Triclinic TlNiHf2F11 from first principles

The starting structure is that of NaCuZr2F11 (P-1), with Cu replaced by Ni, Zr replaced by Hf, and Na replaced by Tl.

Method
VASP relaxed the atoms and the lattice in PBE+U, with PBE PAW potentials (F, Ni_pv, Hf_pv, Tl_d), a 520 eV cutoff, Gaussian smearing of 0.05 eV, U = 6.2 eV on Ni d and 4×5×3 k-points along the computed cell's own vectors. r2SCAN was run once at that geometry, with no U, from the same starting spins. The spins are collinear and spin–orbit coupling is left out, so no moment has an orbital part. An atom's moment is the part within a sphere round it, so the atoms' moments needn't add up to the cell's. In a test, such moments on V to Ni lay typically 0.2 to 0.4 μB from measured ordered moments.

Computing times, on virtual CPUs of a shared server
Method | k-points | Work | Runs | Total CPU time
PBE+U (VASP) | 4×5×3 | 1 cell of 15 atoms, relaxed | 3 | 87 min
r2SCAN (VASP) | 4×5×3 | 1 cell of 15 atoms, fixed geometry | 1 | 75 min
A total includes any relaxation, mostly from another method's geometry, and further runs for band edges, spin states, other properties or references, whose cells and meshes can differ.

A machine-learned potential finds that the relaxed structure, once disturbed, distorts and gains about 6 meV per atom or more. The PBE+U formation energy is against the pure elements, each relaxed by the same method but with no U on Ni. It includes the fitted corrections of Wang et al. (2021) that the Materials Project uses: −0.462 eV for each F and −2.541 eV for each Ni. In a test on known compounds, such values lay typically 0.05 eV per atom from measured enthalpies, and over 0.18 in one case of ten. It doesn't show whether the crystal is stable against other compounds.

Results
Property | Method and value
Net spin moment of the 15-atom cell | PBE+U gives 2.00 μB, r2SCAN gives 2.00 μB
Formation energy | PBE+U gives −3.512 eV/atom
Volume | PBE+U gives 14.96 Å³ per atom

In PBE+U the state given has parallel spins, and a gap at the computed k-points. Its spins started with sizes of 3 μB on Ni. The crystal was relaxed from a start with parallel spins. No other order was tried, so the true one is left open. The relaxation kept the symmetry of the atoms and their starting spins. Any distortions of under 0.02 Å were then averaged out.

Structure
The crystal is triclinic, P-1 (No. 2), with a = 5.506 Å, b = 5.742 Å, c = 7.751 Å, α = 75.8°, β = 73.9°, γ = 76.3°. These and the sites are of the conventional cell, and the computed one has 15 atoms.

Element | Site | Position | Spin moment in PBE+U (μB) | Spin moment in r2SCAN (μB)
F | 2i | 0.1935, 0.4083, 0.8359 | 0.00 | 0.00
F | 2i | 0.2135, 0.7687, 0.3074 | 0.02 | 0.02
F | 2i | 0.7309, 0.1497, 0.3362 | 0.02 | 0.03
F | 2i | 0.5424, 0.2895, 0.0259 | 0.00 | 0.00
F | 2i | 0.2076, 0.2607, 0.3631 | 0.02 | 0.03
F | 1h | 1/2, 1/2, 1/2 | 0.00 | 0.00
Ni | 1b | 0, 0, 1/2 | 1.86 | 1.80
Hf | 2i | 0.4854, 0.4682, 0.2457 | 0.01 | 0.01
Tl | 1a | 0, 0, 0 | 0.00 | 0.00